Relaxed structures: TiNiCuZn

In TiNiCuZn, one Ti atom in 8 was replaced by Sc, Mn or Zr. All runs used one cell of 32 atoms, in which the atoms and the lattice relaxed.

TiNiCuZn (F-43m), relaxed in PBEsol:
{"group": "F-43m", "cell": {"a": 5.849}, "sites": [["Cu", "4c", 0.25, 0.25, 0.25], ["Ni", "4d", 0.25, 0.25, 0.75], ["Ti", "4a", 0, 0, 0], ["Zn", "4b", 0, 0, 0.5]]}

TiNiCuZn (F-43m), relaxed in HSE06:
{"group": "F-43m", "cell": {"a": 5.906}, "sites": [["Cu", "4c", 0.25, 0.25, 0.25], ["Ni", "4d", 0.25, 0.25, 0.75], ["Ti", "4a", 0, 0, 0], ["Zn", "4b", 0, 0, 0.5]]}

Sc substituting for Ti in TiNiCuZn (F-43m), 1 in 8, relaxed in PBEsol:
{"group": "F-43m", "cell": {"a": 11.743}, "sites": [["Cu", "16e", 0.1253, 0.1253, 0.3747], ["Cu", "16e", 0.1279, 0.1279, 0.8721], ["Ni", "16e", 0.1256, 0.1256, 0.6256], ["Ni", "16e", 0.1291, 0.1291, 0.1291], ["Sc", "4a", 0, 0, 0], ["Ti", "4b", 0, 0, 0.5], ["Ti", "24g", 0, 0.25, 0.25], ["Zn", "4c", 0.25, 0.25, 0.25], ["Zn", "4d", 0.25, 0.25, 0.75], ["Zn", "24f", 0, 0, 0.2507]]}

Sc substituting for Ti in TiNiCuZn (F-43m), 1 in 8, relaxed in r2SCAN:
{"group": "F-43m", "cell": {"a": 11.797}, "sites": [["Cu", "16e", 0.1253, 0.1253, 0.3747], ["Cu", "16e", 0.1281, 0.1281, 0.8719], ["Ni", "16e", 0.1256, 0.1256, 0.6256], ["Ni", "16e", 0.1294, 0.1294, 0.1294], ["Sc", "4a", 0, 0, 0], ["Ti", "4b", 0, 0, 0.5], ["Ti", "24g", 0, 0.25, 0.25], ["Zn", "4c", 0.25, 0.25, 0.25], ["Zn", "4d", 0.25, 0.25, 0.75], ["Zn", "24f", 0, 0, 0.2508]]}

Mn substituting for Ti in TiNiCuZn (F-43m), 1 in 8, spin-polarized, relaxed in PBEsol:
{"group": "F-43m", "cell": {"a": 11.672}, "sites": [["Cu", "16e", 0.1229, 0.1229, 0.8771], ["Cu", "16e", 0.125, 0.125, 0.375], ["Mn", "4a", 0, 0, 0], ["Ni", "16e", 0.1239, 0.1239, 0.1239], ["Ni", "16e", 0.1251, 0.1251, 0.6251], ["Ti", "4b", 0, 0, 0.5], ["Ti", "24g", 0.0002, 0.25, 0.75], ["Zn", "4c", 0.25, 0.25, 0.25], ["Zn", "4d", 0.25, 0.25, 0.75], ["Zn", "24f", 0, 0, 0.2502]]}

Mn substituting for Ti in TiNiCuZn (F-43m), 1 in 8, spin-polarized, relaxed in r2SCAN (doubtful):
{"group": "F-43m", "cell": {"a": 11.74}, "sites": [["Cu", "16e", 0.124, 0.124, 0.876], ["Cu", "16e", 0.1252, 0.1252, 0.3748], ["Mn", "4a", 0, 0, 0], ["Ni", "16e", 0.1255, 0.1255, 0.6255], ["Ni", "16e", 0.1258, 0.1258, 0.1258], ["Ti", "4b", 0, 0, 0.5], ["Ti", "24g", 0.0002, 0.25, 0.75], ["Zn", "4c", 0.25, 0.25, 0.25], ["Zn", "4d", 0.25, 0.25, 0.75], ["Zn", "24f", 0, 0, 0.2503]]}

Zr substituting for Ti in TiNiCuZn (F-43m), 1 in 8, relaxed in PBEsol:
{"group": "F-43m", "cell": {"a": 11.76}, "sites": [["Cu", "16e", 0.1252, 0.1252, 0.3748], ["Cu", "16e", 0.1289, 0.1289, 0.8711], ["Ni", "16e", 0.1254, 0.1254, 0.6254], ["Ni", "16e", 0.1287, 0.1287, 0.1287], ["Ti", "4b", 0, 0, 0.5], ["Ti", "24g", 0.0003, 0.25, 0.25], ["Zn", "4c", 0.25, 0.25, 0.25], ["Zn", "4d", 0.25, 0.25, 0.75], ["Zn", "24f", 0, 0, 0.2513], ["Zr", "4a", 0, 0, 0]]}

Zr substituting for Ti in TiNiCuZn (F-43m), 1 in 8, relaxed in r2SCAN:
{"group": "F-43m", "cell": {"a": 11.814}, "sites": [["Cu", "16e", 0.1253, 0.1253, 0.3747], ["Cu", "16e", 0.129, 0.129, 0.871], ["Ni", "16e", 0.1255, 0.1255, 0.6255], ["Ni", "16e", 0.1289, 0.1289, 0.1289], ["Ti", "4b", 0, 0, 0.5], ["Ti", "24g", 0.0003, 0.25, 0.25], ["Zn", "4c", 0.25, 0.25, 0.25], ["Zn", "4d", 0.25, 0.25, 0.75], ["Zn", "24f", 0, 0, 0.2514], ["Zr", "4a", 0, 0, 0]]}

Zr substituting for Ti in TiNiCuZn (F-43m), 1 in 8, relaxed in HSE06:
{"group": "F-43m", "cell": {"a": 11.876}, "sites": [["Cu", "16e", 0.1253, 0.1253, 0.3747], ["Cu", "16e", 0.1291, 0.1291, 0.8709], ["Ni", "16e", 0.1256, 0.1256, 0.6256], ["Ni", "16e", 0.1289, 0.1289, 0.1289], ["Ti", "4b", 0, 0, 0.5], ["Ti", "24g", 0.0003, 0.25, 0.25], ["Zn", "4c", 0.25, 0.25, 0.25], ["Zn", "4d", 0.25, 0.25, 0.75], ["Zn", "24f", 0, 0, 0.2515], ["Zr", "4a", 0, 0, 0]]}
